Crystal record: Ca2AgIn (Fm-3m)

The starting structure is a calculated one from the Alexandria database (agm002140805).

Method
The geometry is from PBEsol (our DFT code, 420 eV cutoff) under symmetry constraints. Single-point runs followed with the hybrid HSE06 (our DFT code). Values from the machine-learned potential MACE-MPA-0 and r2SCAN (our DFT code) follow a separate relaxation.

Computing times, on virtual CPUs of a shared AMD EPYC server
Method | k-points | One run
PBEsol (our DFT code) | 9×9×9 | 19 s on 1 CPU
r2SCAN (our DFT code) | 9×9×9 | 15 s on 1 CPU
v2-sregTM (VASP) | 9×9×9 | not given
HSE06 (our DFT code) | 9×9×9 | 30 s on 8 CPUs
HISS (our DFT code) | 9×9×9 | 25 s on 8 CPUs
MACE-MPA-0 | n/a | under 1 s on 1 CPU
One run is the wall time to compute the 4-atom cell from scratch, at fixed geometry with those k-points, plus any analysis of its bands, orbitals and charges, which differs between methods.

HSE06 tends to make a metal's bands too wide and its moments too large, so a GGA is often nearer to measurement. The density of states is a broadened average over interpolated bands, and can be 20% or more from the value at the Fermi level itself.

Structure
data_Ca2AgIn
_symmetry_space_group_name_H-M 'Fm-3m'
_symmetry_Int_Tables_number 225
_cell_length_a 7.446
_cell_length_b 7.446
_cell_length_c 7.446
_cell_angle_alpha 90
_cell_angle_beta 90
_cell_angle_gamma 90
loop_
_atom_site_label
_atom_site_fract_x
_atom_site_fract_y
_atom_site_fract_z
Ca1 0.25 0.25 0.25
Ag1 0 0 0
In1 0 0 0.5

Properties
Property | Method and value
Formation energy (eV/atom) | PBEsol gives −0.378, MACE-MPA-0 gives −0.385, r2SCAN gives −0.413
Volume per atom (Å³) | PBEsol gives 25.80, MACE-MPA-0 gives 27.89, r2SCAN gives 26.78
Bulk modulus (GPa) | PBEsol gives 41, MACE-MPA-0 gives 31, r2SCAN gives 40
Density of states at E_F (states/eV per atom) | PBEsol gives 0.64, HSE06 gives 0.51, r2SCAN gives 0.61
Shear modulus (GPa) | PBEsol gives 19, MACE-MPA-0 gives 16, r2SCAN gives 19
Debye temperature from elasticity (K) | PBEsol gives 223, MACE-MPA-0 gives 207, r2SCAN gives 224

It has no band gap in PBEsol. It has none in HSE06 or HISS either.

Stability
At 0 K, PBEsol finds no imaginary vibration at the zone centre.